Relaxed structures: KO3Br

In KO3Br, a fraction x of the Br atoms was replaced by Cl. Every composition used one cell of 10 atoms with 2 of these sites, and the atoms and the lattice relaxed.

K2O6BrCl (R3m), relaxed in r2SCAN (VASP) (doubtful):
{"group": "R3m", "cell": {"a": 5.863, "c": 16.564}, "sites": [["Br", "3a", 0, 0, 0.7465], ["Cl", "3a", 0, 0, 0.2537], ["K", "3a", 0, 0, 0.4928], ["K", "3a", 0, 0, 0.9927], ["O", "9b", 0.0337, 0.5168, 0.4547], ["O", "9b", 0.0611, 0.5305, 0.9551]]}

K2O6BrCl (R3m), relaxed in PBEsol (VASP):
{"group": "R3m", "cell": {"a": 5.839, "c": 16.816}, "sites": [["Br", "3a", 0, 0, 0.7462], ["Cl", "3a", 0, 0, 0.2536], ["K", "3a", 0, 0, 0.4948], ["K", "3a", 0, 0, 0.9956], ["O", "9b", 0.0306, 0.5153, 0.4537], ["O", "9b", 0.0581, 0.5291, 0.9546]]}

K2O6BrCl (R3m), relaxed in LDA (CP2K):
{"group": "R3m", "cell": {"a": 5.701, "c": 16.019}, "sites": [["Br", "3a", 0, 0, 0.7455], ["Cl", "3a", 0, 0, 0.2524], ["K", "3a", 0, 0, 0.4919], ["K", "3a", 0, 0, 0.991], ["O", "9b", 0.0229, 0.5114, 0.4559], ["O", "9b", 0.0505, 0.5252, 0.9555]]}

KO3Cl (R3m), relaxed in LDA (CP2K):
{"group": "R3m", "cell": {"a": 5.581, "c": 8.161}, "sites": [["Cl", "3a", 0, 0, 0.496], ["K", "3a", 0, 0, 0.0132], ["O", "9b", 0.0448, 0.5224, 0.0919]]}
